Relaxed structures: TaNbC

Biaxial strain was applied to TaNbC in the (10-10) plane. Positive strain is tensile. The atoms and the rest of the lattice relaxed, so that the only stress is the imposed one.

TaNbC (P3m1), relaxed in r2SCAN (VASP):
{"group": "P3m1", "cell": {"a": 3.123, "c": 14.887}, "sites": [["C", "1a", 0, 0, 0.0011], ["C", "1a", 0, 0, 0.3316], ["C", "1a", 0, 0, 0.6678], ["Nb", "1b", "1/3", "2/3", 0.4163], ["Nb", "1c", "2/3", "1/3", 0.583], ["Nb", "1c", "2/3", "1/3", 0.9164], ["Ta", "1b", "1/3", "2/3", 0.0843], ["Ta", "1b", "1/3", "2/3", 0.7511], ["Ta", "1c", "2/3", "1/3", 0.2484]]}

TaNbC (P3m1), relaxed in RPBE (SIESTA):
{"group": "P3m1", "cell": {"a": 3.142, "c": 14.99}, "sites": [["C", "1a", 0, 0, 0.0011], ["C", "1a", 0, 0, 0.3317], ["C", "1a", 0, 0, 0.6678], ["Nb", "1b", "1/3", "2/3", 0.4162], ["Nb", "1c", "2/3", "1/3", 0.5832], ["Nb", "1c", "2/3", "1/3", 0.9165], ["Ta", "1b", "1/3", "2/3", 0.084], ["Ta", "1b", "1/3", "2/3", 0.7508], ["Ta", "1c", "2/3", "1/3", 0.2487]]}

TaNbC (P3m1), +1.5% biaxial strain in the (10-10) plane, relaxed in r2SCAN (VASP):
{"group": "Cm", "cell": {"a": 5.351, "b": 3.17, "c": 15.112, "beta": 90.59}, "sites": [["C", "2a", 0.001, 0, 0.3313], ["C", "2a", 0.4995, 0.5, 0.668], ["C", "2a", 0.4996, 0.5, 0.0013], ["Nb", "2a", 0.1695, 0.5, 0.4157], ["Nb", "2a", 0.3309, 0, 0.5836], ["Nb", "2a", 0.3311, 0, 0.9169], ["Ta", "2a", 0.1678, 0.5, 0.7506], ["Ta", "2a", 0.1679, 0.5, 0.0839], ["Ta", "2a", 0.3326, 0, 0.2487]]}

TaNbC (P3m1), +1.5% biaxial strain in the (10-10) plane, relaxed in PBEsol (VASP):
{"group": "Cm", "cell": {"a": 5.313, "b": 3.149, "c": 15.035, "beta": 90.86}, "sites": [["C", "2a", 0.0033, 0, 0.3319], ["C", "2a", 0.4975, 0.5, 0.6676], ["C", "2a", 0.4993, 0.5, 0.0009], ["Nb", "2a", 0.1725, 0.5, 0.4156], ["Nb", "2a", 0.3283, 0, 0.5838], ["Nb", "2a", 0.3302, 0, 0.9171], ["Ta", "2a", 0.1665, 0.5, 0.7504], ["Ta", "2a", 0.1682, 0.5, 0.0837], ["Ta", "2a", 0.3343, 0, 0.249]]}

TaNbC (P3m1), +1.5% biaxial strain in the (10-10) plane, relaxed in RPBE (SIESTA):
{"group": "Cm", "cell": {"a": 5.385, "b": 3.189, "c": 15.215, "beta": 90.67}, "sites": [["C", "2a", 0.0018, 0, 0.3313], ["C", "2a", 0.4987, 0.5, 0.6681], ["C", "2a", 0.4996, 0.5, 0.0013], ["Nb", "2a", 0.1704, 0.5, 0.4154], ["Nb", "2a", 0.33, 0, 0.5839], ["Nb", "2a", 0.331, 0, 0.9171], ["Ta", "2a", 0.1672, 0.5, 0.7504], ["Ta", "2a", 0.168, 0.5, 0.0836], ["Ta", "2a", 0.3333, 0, 0.2489]]}

TaNbC (P3m1), +3% biaxial strain in the (10-10) plane, relaxed in r2SCAN (VASP):
{"group": "Cm", "cell": {"a": 5.292, "b": 3.217, "c": 15.337, "beta": 92.31}, "sites": [["C", "2a", 0.0182, 0, 0.3307], ["C", "2a", 0.4833, 0.5, 0.6686], ["C", "2a", 0.4986, 0.5, 0.0015], ["Nb", "2a", 0.1952, 0.5, 0.415], ["Nb", "2a", 0.3063, 0, 0.5842], ["Nb", "2a", 0.3229, 0, 0.9175], ["Ta", "2a", 0.159, 0.5, 0.7501], ["Ta", "2a", 0.1738, 0.5, 0.0834], ["Ta", "2a", 0.3426, 0, 0.2491]]}

TaNbC (P3m1), +3% biaxial strain in the (10-10) plane, relaxed in PBEsol (VASP):
{"group": "Cm", "cell": {"a": 5.248, "b": 3.196, "c": 15.267, "beta": 93.45}, "sites": [["C", "2a", 0.0315, 0, 0.3312], ["C", "2a", 0.4703, 0.5, 0.6681], ["C", "2a", 0.4983, 0.5, 0.001], ["Nb", "2a", 0.2118, 0.5, 0.4151], ["Nb", "2a", 0.29, 0, 0.5842], ["Nb", "2a", 0.3192, 0, 0.9177], ["Ta", "2a", 0.1497, 0.5, 0.7498], ["Ta", "2a", 0.177, 0.5, 0.0832], ["Ta", "2a", 0.3521, 0, 0.2496]]}

TaNbC (P3m1), +3% biaxial strain in the (10-10) plane, relaxed in RPBE (SIESTA):
{"group": "Cm", "cell": {"a": 5.322, "b": 3.236, "c": 15.446, "beta": 93.02}, "sites": [["C", "2a", 0.0278, 0, 0.3306], ["C", "2a", 0.4739, 0.5, 0.6687], ["C", "2a", 0.4984, 0.5, 0.0014], ["Nb", "2a", 0.2073, 0.5, 0.4148], ["Nb", "2a", 0.2945, 0, 0.5844], ["Nb", "2a", 0.3204, 0, 0.9178], ["Ta", "2a", 0.1521, 0.5, 0.7498], ["Ta", "2a", 0.176, 0.5, 0.0831], ["Ta", "2a", 0.3496, 0, 0.2493]]}

TaNbC (P3m1), +4.5% biaxial strain in the (10-10) plane, relaxed in r2SCAN (VASP):
{"group": "Cm", "cell": {"a": 5.246, "b": 3.264, "c": 15.565, "beta": 93.32}, "sites": [["C", "2a", 0.0283, 0, 0.33], ["C", "2a", 0.4738, 0.5, 0.6691], ["C", "2a", 0.4982, 0.5, 0.0017], ["Nb", "2a", 0.2096, 0.5, 0.4142], ["Nb", "2a", 0.2924, 0, 0.5848], ["Nb", "2a", 0.3185, 0, 0.9182], ["Ta", "2a", 0.1534, 0.5, 0.7497], ["Ta", "2a", 0.1771, 0.5, 0.083], ["Ta", "2a", 0.3487, 0, 0.2493]]}

TaNbC (P3m1), +4.5% biaxial strain in the (10-10) plane, relaxed in PBEsol (VASP):
{"group": "Cm", "cell": {"a": 5.201, "b": 3.242, "c": 15.496, "beta": 94.5}, "sites": [["C", "2a", 0.0345, 0, 0.3308], ["C", "2a", 0.4717, 0.5, 0.6684], ["C", "2a", 0.494, 0.5, 0.0013], ["Nb", "2a", 0.2181, 0.5, 0.4141], ["Nb", "2a", 0.288, 0, 0.5851], ["Nb", "2a", 0.311, 0, 0.9184], ["Ta", "2a", 0.1547, 0.5, 0.7494], ["Ta", "2a", 0.1761, 0.5, 0.0828], ["Ta", "2a", 0.3518, 0, 0.2497]]}

TaNbC (P3m1), +4.5% biaxial strain in the (10-10) plane, relaxed in RPBE (SIESTA):
{"group": "Cm", "cell": {"a": 5.277, "b": 3.284, "c": 15.676, "beta": 93.91}, "sites": [["C", "2a", 0.0338, 0, 0.33], ["C", "2a", 0.4693, 0.5, 0.6691], ["C", "2a", 0.497, 0.5, 0.0017], ["Nb", "2a", 0.2164, 0.5, 0.4138], ["Nb", "2a", 0.2868, 0, 0.5852], ["Nb", "2a", 0.3156, 0, 0.9185], ["Ta", "2a", 0.1508, 0.5, 0.7495], ["Ta", "2a", 0.1777, 0.5, 0.0827], ["Ta", "2a", 0.3526, 0, 0.2495]]}

TaNbC (P3m1), +4.5% biaxial strain in the (10-10) plane, other dimensions held, relaxed in r2SCAN (VASP):
{"group": "Cm", "cell": {"a": 5.409, "b": 3.264, "c": 15.559, "beta": 90.0}, "sites": [["C", "2a", 0.0004, 0, 0.3304], ["C", "2a", 0.4998, 0.5, 0.0019], ["C", "2a", 0.4999, 0.5, 0.6687], ["Nb", "2a", 0.1676, 0.5, 0.4133], ["Nb", "2a", 0.3326, 0, 0.5856], ["Nb", "2a", 0.3326, 0, 0.9188], ["Ta", "2a", 0.1667, 0.5, 0.0824], ["Ta", "2a", 0.1668, 0.5, 0.7492], ["Ta", "2a", 0.3335, 0, 0.2497]]}

TaNbC (P3m1), +4.5% biaxial strain in the (10-10) plane, other dimensions held, relaxed in PBEsol (VASP):
{"group": "Cm", "cell": {"a": 5.374, "b": 3.242, "c": 15.479, "beta": 90.0}, "sites": [["C", "2a", 0.0006, 0, 0.331], ["C", "2a", 0.4996, 0.5, 0.6682], ["C", "2a", 0.4998, 0.5, 0.0014], ["Nb", "2a", 0.1669, 0.5, 0.4131], ["Nb", "2a", 0.3334, 0, 0.5859], ["Nb", "2a", 0.3336, 0, 0.9191], ["Ta", "2a", 0.1656, 0.5, 0.7489], ["Ta", "2a", 0.1658, 0.5, 0.0821], ["Ta", "2a", 0.3346, 0, 0.2502]]}

TaNbC (P3m1), +4.5% biaxial strain in the (10-10) plane, other dimensions held, relaxed in RPBE (SIESTA):
{"group": "Cm", "cell": {"a": 5.442, "b": 3.284, "c": 15.665, "beta": 90.0}, "sites": [["C", "2a", 0, 0, 0.0019], ["C", "2a", 0.0003, 0, 0.3303], ["C", "2a", 0.4997, 0.5, 0.6688], ["Nb", "2a", 0.1671, 0.5, 0.4128], ["Nb", "2a", 0.3329, 0, 0.586], ["Nb", "2a", 0.3333, 0, 0.9191], ["Ta", "2a", 0.1664, 0.5, 0.749], ["Ta", "2a", 0.1667, 0.5, 0.0822], ["Ta", "2a", 0.3336, 0, 0.2498]]}
